Monoclinic Pb2ZrTiO6 from first principles

The starting structure is that of BaTiO3 (R3m), with half of the Ti replaced by Zr and Ba replaced by Pb in one ordered arrangement.

Method
PBE: plane-wave DFT (VASP), gave the structure
HSE06: hybrid DFT (VASP), at the PBE geometry
SevenNet-l3i5: machine-learned potential, relaxed for itself

Computing times, on virtual CPUs of a shared server
Method | k-points | One run
PBE (VASP) | 6×6×3 | 2.4 min on 1 CPU
mBJ (VASP) | 6×6×3 | 10 min on 2 CPUs
HSE06 (VASP) | 3×3×2 | 4.1 min on 2 CPUs
SevenNet-l3i5 | n/a | 1.1 s on 1 CPU
One run is the wall time to compute the 10-atom cell from scratch, at fixed geometry with those k-points, plus any analysis of its bands, orbitals and charges, which differs between methods.

The relaxed crystal lies within 0.1 Å of the higher symmetry Amm2. In a test of crystals so near a higher symmetry, about one in twenty had stopped over 1 meV per atom short of its minimum. Spin-orbit coupling is left out of the properties listed below, though the crystal holds Pb.

Properties
Band gap (eV): PBE gives 2.85, HSE06 gives 3.93
Formation energy (eV/atom): PBE gives −2.412, SevenNet-l3i5 gives −2.368
Volume per atom (Å³): PBE gives 14.20, SevenNet-l3i5 gives 14.36
Bulk modulus (GPa): PBE gives 101
Harmonic-mean hole mass (m_e): PBE gives 0.57

In PBE the gap is direct; the valence edge is mainly O p and Pb s.

Experiment
A sample of this composition has been made, with a cell that fits P4mm (Frantti et al., 2000).

Stability
At 0 K, PBE finds no imaginary vibration at the zone centre, though SevenNet-l3i5 finds almost no stiffness against one strain.

Structure
{"space_group": "Cm (No. 8)", "abc_angstrom": [6.057, 5.851, 8.012], "angles": [90, 90.13, 90], "sites": [["O", "4b", 0.2788, 0.2629, 0.2451], ["O", "2a", 0.5423, 0, 0.5091], ["O", "4b", 0.2868, 0.2484, 0.746], ["O", "2a", 0.542, 0, 0.9842], ["Ti", "2a", 0.4702, 0, 0.7474], ["Zr", "2a", 0.4959, 0, 0.2474], ["Pb", "2a", 0.9381, 0, 0.9912], ["Pb", "2a", 0.9383, 0, 0.5097]]}